Relaxed structures: HgSe

In HgSe, every Se atom was replaced by S or Te. Each began in the structure of HgSe, and the atoms and the lattice relaxed within its symmetry.

HgSe (P63mc), relaxed in PBEsol (our DFT code):
{"group": "P6_3mc", "cell": {"a": 4.337, "c": 7.088}, "sites": [["Hg", "2b", "1/3", "2/3", 0.9995], ["Se", "2b", "1/3", "2/3", 0.3755]]}

HgSe (P63mc), relaxed in SCAN+rVV10 (VASP):
{"group": "P6_3mc", "cell": {"a": 4.336, "c": 7.095}, "sites": [["Hg", "2b", "1/3", "2/3", 0.9998], ["Se", "2b", "1/3", "2/3", 0.3752]]}

HgS (P63mc), relaxed in PBEsol (our DFT code):
{"group": "P6_3mc", "cell": {"a": 4.158, "c": 6.778}, "sites": [["Hg", "2b", "1/3", "2/3", 0.9991], ["S", "2b", "1/3", "2/3", 0.3759]]}

HgS (P63mc), relaxed in SCAN+rVV10 (VASP):
{"group": "P6_3mc", "cell": {"a": 4.162, "c": 6.794}, "sites": [["Hg", "2b", "1/3", "2/3", 0.9994], ["S", "2b", "1/3", "2/3", 0.3756]]}

HgTe (P63mc), relaxed in SCAN+rVV10 (VASP):
{"group": "P6_3mc", "cell": {"a": 4.563, "c": 7.505}, "sites": [["Hg", "2b", "1/3", "2/3", 0.0005], ["Te", "2b", "1/3", "2/3", 0.3745]]}

HgS (P63mc), held on the lattice of HgSe, relaxed in PBEsol (our DFT code):
{"group": "P6_3mc", "cell": {"a": 4.337, "c": 7.088}, "sites": [["Hg", "2b", "1/3", "2/3", 0.9985], ["S", "2b", "1/3", "2/3", 0.3765]]}

HgS (P63mc), held on the lattice of HgSe, relaxed in r2SCAN (our DFT code):
{"group": "P6_3mc", "cell": {"a": 4.372, "c": 7.151}, "sites": [["Hg", "2b", "1/3", "2/3", 0.9983], ["S", "2b", "1/3", "2/3", 0.3767]]}

HgS (P63mc), held on the lattice of HgSe, relaxed in SCAN+rVV10 (VASP):
{"group": "P6_3mc", "cell": {"a": 4.335, "c": 7.097}, "sites": [["Hg", "2b", "1/3", "2/3", 0.9998], ["S", "2b", "1/3", "2/3", 0.3752]]}
